Relaxed structures: NiAg2Cu2Ir2

The Ir and Cu atoms of NiAg2Cu2Ir2 were arranged in different patterns on the sites that they share. All patterns used one cell of 14 atoms with 8 of these sites, and the atoms and the lattice relaxed.

NiAg2Cu2Ir2 (P1), Cm order with 82% unlike pairs, relaxed in r2SCAN:
14
Lattice="-4.1354 -1.9619 0.1618 -3.0816 1.9603 -5.8213 4.1344 -5.8835 -0.1627" pbc="T T T"
Ag -1.426 -3.923 -4.977
Ag -5.561 -1.963 -4.815
Cu -3.961 -3.924 -4.121
Cu -3.961 -0.001 -4.121
Ir -2.355 -5.885 -3.319
Ir -2.355 -1.962 -3.319
Ni -0.758 -3.923 -2.481
Ni -0.757 0 -2.481
Ag 0.867 -5.884 -1.777
Ag 0.867 -1.961 -1.777
Cu -1.592 -5.885 -0.791
Cu -1.592 -1.962 -0.79
Ir 4.112 -5.883 -0.164
Ir -0.023 -3.922 -0.002

NiAg2Cu2Ir2 (P1), Cm order with 82% unlike pairs, relaxed in PBEsol:
14
Lattice="-4.128 -1.9432 0.1363 -3.1113 1.9418 -5.8015 4.1272 -5.8277 -0.1371" pbc="T T T"
Ag -1.454 -3.886 -4.958
Ag -5.582 -1.944 -4.821
Cu -3.988 -3.887 -4.109
Cu -3.987 -0.001 -4.109
Ir 1.749 -3.886 -3.447
Ir -2.378 -1.944 -3.31
Ni -0.768 -3.885 -2.474
Ni -0.768 0 -2.474
Ag 0.86 -5.828 -1.757
Ag 0.86 -1.943 -1.756
Cu -1.593 -5.829 -0.798
Cu -1.592 -1.943 -0.798
Ir 4.111 -5.828 -0.138
Ir -0.016 -3.885 -0.001

NiAg2Cu2Ir2 (P1), P1 order with 68% unlike pairs, relaxed in PBEsol:
14
Lattice="-4.3071 -1.877 0.0244 -3.3978 1.8597 -5.8646 4.3012 -5.6209 -0.0415" pbc="T T T"
Cu 0.87 -3.743 -5.898
Cu -3.435 -1.906 -5.865
Ag -1.694 -3.795 -5.062
Ag -1.747 0.023 -4.955
Ir 0.016 -1.908 -4.213
Cu -4.315 -0.006 -4.193
Cu -2.553 -1.937 -3.399
Ir 1.702 -3.692 -3.302
Ni -0.8 -3.73 -2.52
Ni -0.911 -0.043 -2.501
Ag 0.866 -5.722 -1.801
Ag -3.389 -3.655 -1.644
Ir -1.647 -5.603 -0.857
Ir -1.575 -1.886 -0.882

NiAg2Cu2Ir2 (P1), P1 order with 46% unlike pairs, relaxed in r2SCAN:
14
Lattice="-4.4269 -1.7982 0.0473 -3.473 1.8064 -5.9683 4.4496 -5.4479 -0.0666" pbc="T T T"
Cu -3.664 -1.762 -5.879
Ag -1.737 -3.399 -5.107
Ag -1.638 -0.23 -5.108
Cu -4.212 -3.733 -4.256
Ir -4.373 0.098 -4.222
Cu -2.404 -5.487 -3.57
Ir -2.831 -1.729 -3.227
Ni -1.06 -3.55 -2.572
Ni -0.789 -0.119 -2.558
Ag 0.925 -2.136 -1.783
Ag 0.913 -5.107 -1.721
Cu -1.491 -5.461 -0.97
Ir -1.809 -1.751 -0.841
Ir 0.007 -0.089 -0.091

NiAg2Cu2Ir2 (P1), P1 order with 46% unlike pairs, relaxed in PBEsol:
14
Lattice="-4.3649 -1.8036 0.0306 -3.4454 1.8088 -5.95 4.3807 -5.4484 -0.0448" pbc="T T T"
Cu -3.604 -1.775 -5.874
Ag -1.738 -3.438 -5.086
Ag -1.641 -0.192 -5.09
Cu -4.218 -3.713 -4.232
Ir -4.327 0.076 -4.219
Cu -2.427 -5.481 -3.54
Ir -2.76 -1.742 -3.239
Ni -1.024 -3.573 -2.572
Ni -0.789 -0.089 -2.547
Ag 0.902 -2.099 -1.767
Ag 0.892 -5.151 -1.71
Cu -1.511 -5.459 -0.944
Ir -1.776 -1.762 -0.843
Ir 0.005 -0.077 -0.08

NiAg2Cu2Ir2 (P1), Cm order with 46% unlike pairs, relaxed in r2SCAN:
14
Lattice="-4.2407 -1.8672 0.0146 -3.3785 1.8661 -6.0942 4.2413 -5.6027 -0.0166" pbc="T T T"
Cu 0.773 -3.737 -6.095
Cu -3.468 -1.869 -6.079
Ag -1.692 -3.736 -5.301
Ag -5.933 -1.868 -5.285
Ir -0.004 -1.868 -4.242
Ir -4.245 0 -4.226
Ir -2.506 -5.604 -3.496
Ir -2.506 -1.869 -3.495
Ni -0.84 -3.736 -2.686
Ni -5.081 -1.868 -2.671
Ag 0.858 -5.604 -1.689
Ag 0.857 -1.869 -1.688
Cu -1.618 -5.602 -0.908
Cu -1.618 -1.867 -0.907

NiAg2Cu2Ir2 (P1), Cm order with 46% unlike pairs, relaxed in PBEsol:
14
Lattice="-4.2156 -1.8617 0.0095 -3.3657 1.8606 -6.0416 4.2157 -5.5853 -0.0109" pbc="T T T"
Cu 0.774 -3.725 -6.045
Cu -3.442 -1.863 -6.034
Ag -1.684 -3.724 -5.247
Ag -5.899 -1.862 -5.237
Ir -0.009 -1.862 -4.212
Ir -4.224 -0.001 -4.201
Ir -2.501 -5.586 -3.467
Ir -2.501 -1.863 -3.466
Ni -0.838 -3.724 -2.651
Ni -5.054 -1.862 -2.64
Ag 0.847 -5.586 -1.677
Ag 0.847 -1.863 -1.676
Cu -1.621 -5.585 -0.896
Cu -1.621 -1.862 -0.895
